Ti3PdSi4 (Pc)

The starting structure is that of TiSi (Pnma), with 1/4 of the Ti replaced by Pd in one ordered arrangement.

Method
PBE: plane-wave DFT (GPAW), gave the structure
MACE-MPA-0: machine-learned potential, relaxed for itself

Computing times, on virtual CPUs of a shared server
Method | k-points | One run
PBE (GPAW) | 6×5×6 | 3.5 min on 8 CPUs
MACE-MPA-0 | n/a | under 1 s on 1 CPU
One run is the wall time to compute the 16-atom cell from scratch, at fixed geometry with those k-points, plus any analysis of its bands, orbitals and charges, which differs between methods.

The density of states is a broadened average over interpolated bands, and can be 20% or more from the value at the Fermi level itself. The k-mesh alone can make changes of about 3% in the density of states, so its trend here is hardly resolved.

Properties
Property | PBE | MACE-MPA-0
Formation energy (eV/atom) | −0.566 | −0.583
Volume per atom (Å³) | 15.08 | 14.74
Bulk modulus (GPa) | n/a | 115
Density of states within 0.4 eV of E_F (states/eV per atom) | 0.63 | n/a

It has no band gap in PBE, and the states at the Fermi level are mainly Ti d.

Stability
At 0 K, MACE-MPA-0 finds no imaginary vibration at the zone centre.

Structure
data_Ti3PdSi4
_symmetry_space_group_name_H-M 'Pc'
_symmetry_Int_Tables_number 7
_cell_length_a 6.162
_cell_length_b 6.616
_cell_length_c 6.202
_cell_angle_alpha 90
_cell_angle_beta 107.36
_cell_angle_gamma 90
loop_
_atom_site_label
_atom_site_fract_x
_atom_site_fract_y
_atom_site_fract_z
Si1 0.2978 0.2184 0.4502
Si2 0.703 0.7128 0.0387
Si3 0.8024 0.2056 0.9419
Si4 0.1938 0.3004 0.0563
Ti1 0.068 0.0658 0.6892
Ti2 0.9303 0.431 0.2966
Ti3 0.5582 0.0581 0.1814
Pd1 0.4464 0.5833 0.3458